Relaxed structures: Nb3Au

The amount of Sb in Nb3Au was varied, by putting it in place of one Nb atom in cells of 64, 32 and 16 atoms. In each cell the atoms and the lattice relaxed.

Nb3Au (Pm-3n), relaxed in WC (Quantum ESPRESSO):
{"group": "Pm-3n", "cell": {"a": 5.183}, "sites": [["Au", "2a", 0, 0, 0], ["Nb", "6c", 0, 0.5, 0.25]]}

Sb substituting for Nb in Nb3Au (Pm-3n), 2.08% Sb, relaxed in r2SCAN (our DFT code):
{"group": "P-4m2", "cell": {"a": 10.44, "c": 10.458}, "sites": [["Au", "4j", 0, 0.252, 0.6251], ["Au", "4j", 0, 0.26, 0.1285], ["Au", "4k", 0.2471, 0.5, 0.8783], ["Au", "4k", 0.248, 0.5, 0.3783], ["Nb", "1b", 0.5, 0.5, 0], ["Nb", "1c", 0.5, 0.5, 0.5], ["Nb", "1d", 0, 0, 0.5], ["Nb", "2e", 0, 0, 0.2603], ["Nb", "2f", 0.5, 0.5, 0.2516], ["Nb", "2g", 0, 0.5, 0.2534], ["Nb", "2g", 0, 0.5, 0.5019], ["Nb", "2g", 0, 0.5, 0.7515], ["Nb", "2g", 0, 0.5, 0.9982], ["Nb", "8l", 0.1241, 0.2486, 0.3766], ["Nb", "8l", 0.1251, 0.2492, 0.877], ["Nb", "8l", 0.2515, 0.3745, 0.629], ["Nb", "8l", 0.2537, 0.3745, 0.1276], ["Sb", "1a", 0, 0, 0]]}

Sb substituting for Nb in Nb3Au (Pm-3n), 2.08% Sb, relaxed in PBEsol (our DFT code):
{"group": "P-4m2", "cell": {"a": 10.359, "c": 10.373}, "sites": [["Au", "4j", 0, 0.2513, 0.6251], ["Au", "4j", 0, 0.2583, 0.1282], ["Au", "4k", 0.2483, 0.5, 0.8776], ["Au", "4k", 0.249, 0.5, 0.3776], ["Nb", "1b", 0.5, 0.5, 0], ["Nb", "1c", 0.5, 0.5, 0.5], ["Nb", "1d", 0, 0, 0.5], ["Nb", "2e", 0, 0, 0.26], ["Nb", "2f", 0.5, 0.5, 0.2511], ["Nb", "2g", 0, 0.5, 0.2531], ["Nb", "2g", 0, 0.5, 0.5017], ["Nb", "2g", 0, 0.5, 0.7518], ["Nb", "2g", 0, 0.5, 0.9988], ["Nb", "8l", 0.1245, 0.2491, 0.3764], ["Nb", "8l", 0.1252, 0.2502, 0.8765], ["Nb", "8l", 0.2507, 0.3746, 0.6281], ["Nb", "8l", 0.2525, 0.3746, 0.127], ["Sb", "1a", 0, 0, 0]]}

Sb substituting for Nb in Nb3Au (Pm-3n), 2.08% Sb, relaxed in HSE06 (our DFT code):
{"group": "P-4m2", "cell": {"a": 10.404, "c": 10.429}, "sites": [["Au", "4j", 0, 0.255, 0.6271], ["Au", "4j", 0, 0.2639, 0.1307], ["Au", "4k", 0.2425, 0.5, 0.8803], ["Au", "4k", 0.2446, 0.5, 0.3813], ["Nb", "1b", 0.5, 0.5, 0], ["Nb", "1c", 0.5, 0.5, 0.5], ["Nb", "1d", 0, 0, 0.5], ["Nb", "2e", 0, 0, 0.2603], ["Nb", "2f", 0.5, 0.5, 0.2525], ["Nb", "2g", 0, 0.5, 0.2562], ["Nb", "2g", 0, 0.5, 0.5038], ["Nb", "2g", 0, 0.5, 0.7521], ["Nb", "2g", 0, 0.5, 0.9991], ["Nb", "8l", 0.1227, 0.2464, 0.3783], ["Nb", "8l", 0.1247, 0.246, 0.8791], ["Nb", "8l", 0.2547, 0.374, 0.6324], ["Nb", "8l", 0.2571, 0.3743, 0.1293], ["Sb", "1a", 0, 0, 0]]}

Sb substituting for Nb in Nb3Au (Pm-3n), 2.08% Sb, relaxed in HSEsol (our DFT code):
{"group": "P-4m2", "cell": {"a": 10.334, "c": 10.353}, "sites": [["Au", "4j", 0, 0.2554, 0.6269], ["Au", "4j", 0, 0.264, 0.1304], ["Au", "4k", 0.2421, 0.5, 0.8799], ["Au", "4k", 0.244, 0.5, 0.381], ["Nb", "1b", 0.5, 0.5, 0], ["Nb", "1c", 0.5, 0.5, 0.5], ["Nb", "1d", 0, 0, 0.5], ["Nb", "2e", 0, 0, 0.2603], ["Nb", "2f", 0.5, 0.5, 0.2528], ["Nb", "2g", 0, 0.5, 0.2561], ["Nb", "2g", 0, 0.5, 0.5038], ["Nb", "2g", 0, 0.5, 0.7521], ["Nb", "2g", 0, 0.5, 0.9991], ["Nb", "8l", 0.1228, 0.2462, 0.3781], ["Nb", "8l", 0.1246, 0.2457, 0.8789], ["Nb", "8l", 0.255, 0.374, 0.6319], ["Nb", "8l", 0.2573, 0.3744, 0.1291], ["Sb", "1a", 0, 0, 0]]}

Sb substituting for Nb in Nb3Au (Pm-3n), 4.17% Sb, relaxed in r2SCAN (our DFT code):
{"group": "I-4m2", "cell": {"a": 10.454, "c": 10.48}, "sites": [["Au", "8i", 0, 0.24, 0.8758], ["Au", "8i", 0, 0.2461, 0.372], ["Nb", "2a", 0, 0, 0], ["Nb", "2b", 0, 0, 0.5], ["Nb", "2c", 0, 0.5, 0.25], ["Nb", "4e", 0, 0, 0.2526], ["Nb", "4f", 0, 0.5, 0.0101], ["Nb", "16j", 0.1251, 0.2509, 0.6238], ["Nb", "16j", 0.1251, 0.2541, 0.1239], ["Sb", "2d", 0, 0.5, 0.75]]}

Sb substituting for Nb in Nb3Au (Pm-3n), 4.17% Sb, relaxed in PBEsol (our DFT code):
{"group": "I-4m2", "cell": {"a": 10.372, "c": 10.389}, "sites": [["Au", "8i", 0, 0.2419, 0.8758], ["Au", "8i", 0, 0.2472, 0.3724], ["Nb", "2a", 0, 0, 0], ["Nb", "2b", 0, 0, 0.5], ["Nb", "2c", 0, 0.5, 0.25], ["Nb", "4e", 0, 0, 0.2517], ["Nb", "4f", 0, 0.5, 0.0099], ["Nb", "16j", 0.1252, 0.2501, 0.6236], ["Nb", "16j", 0.1253, 0.2531, 0.1241], ["Sb", "2d", 0, 0.5, 0.75]]}

Sb substituting for Nb in Nb3Au (Pm-3n), 4.17% Sb, relaxed in HSE06 (our DFT code):
{"group": "I-4m2", "cell": {"a": 10.42, "c": 10.441}, "sites": [["Au", "8i", 0, 0.2365, 0.8758], ["Au", "8i", 0, 0.2431, 0.3715], ["Nb", "2a", 0, 0, 0], ["Nb", "2b", 0, 0, 0.5], ["Nb", "2c", 0, 0.5, 0.25], ["Nb", "4e", 0, 0, 0.2543], ["Nb", "4f", 0, 0.5, 0.01], ["Nb", "16j", 0.1246, 0.2566, 0.1235], ["Nb", "16j", 0.1249, 0.254, 0.6236], ["Sb", "2d", 0, 0.5, 0.75]]}

Sb substituting for Nb in Nb3Au (Pm-3n), 4.17% Sb, relaxed in HSEsol (our DFT code):
{"group": "I-4m2", "cell": {"a": 10.35, "c": 10.368}, "sites": [["Au", "8i", 0, 0.2367, 0.8759], ["Au", "8i", 0, 0.2425, 0.3718], ["Nb", "2a", 0, 0, 0], ["Nb", "2b", 0, 0, 0.5], ["Nb", "2c", 0, 0.5, 0.25], ["Nb", "4e", 0, 0, 0.2536], ["Nb", "4f", 0, 0.5, 0.0101], ["Nb", "16j", 0.1246, 0.2543, 0.6236], ["Nb", "16j", 0.1249, 0.2567, 0.1239], ["Sb", "2d", 0, 0.5, 0.75]]}

Sb substituting for Nb in Nb3Au (Pm-3n), 8.33% Sb, relaxed in r2SCAN (our DFT code):
{"group": "I-42m", "cell": {"a": 7.395, "c": 10.533}, "sites": [["Au", "8i", 0.2427, 0.2427, 0.6225], ["Nb", "2b", 0, 0, 0.5], ["Nb", "4e", 0, 0, 0.2594], ["Nb", "16j", 0.124, 0.3742, 0.8716], ["Sb", "2a", 0, 0, 0]]}

Sb substituting for Nb in Nb3Au (Pm-3n), 8.33% Sb, relaxed in PBEsol (our DFT code):
{"group": "I-42m", "cell": {"a": 7.339, "c": 10.439}, "sites": [["Au", "8i", 0.2439, 0.2439, 0.6233], ["Nb", "2b", 0, 0, 0.5], ["Nb", "4e", 0, 0, 0.2593], ["Nb", "16j", 0.1248, 0.3751, 0.8721], ["Sb", "2a", 0, 0, 0]]}

Sb substituting for Nb in Nb3Au (Pm-3n), 8.33% Sb, relaxed in WC (Quantum ESPRESSO):
{"group": "I-42m", "cell": {"a": 7.353, "c": 10.458}, "sites": [["Au", "8i", 0.2438, 0.2438, 0.6233], ["Nb", "2b", 0, 0, 0.5], ["Nb", "4e", 0, 0, 0.2593], ["Nb", "16j", 0.1247, 0.3752, 0.872], ["Sb", "2a", 0, 0, 0]]}

Sb substituting for Nb in Nb3Au (Pm-3n), 8.33% Sb, relaxed in HSE06 (our DFT code):
{"group": "I-42m", "cell": {"a": 7.366, "c": 10.508}, "sites": [["Au", "8i", 0.2419, 0.2419, 0.6215], ["Nb", "2b", 0, 0, 0.5], ["Nb", "4e", 0, 0, 0.2597], ["Nb", "16j", 0.1235, 0.3732, 0.8705], ["Sb", "2a", 0, 0, 0]]}

Sb substituting for Nb in Nb3Au (Pm-3n), 8.33% Sb, relaxed in HSEsol (our DFT code):
{"group": "I-42m", "cell": {"a": 7.312, "c": 10.435}, "sites": [["Au", "8i", 0.2422, 0.2422, 0.6218], ["Nb", "2b", 0, 0, 0.5], ["Nb", "4e", 0, 0, 0.2597], ["Nb", "16j", 0.1236, 0.373, 0.8709], ["Sb", "2a", 0, 0, 0]]}
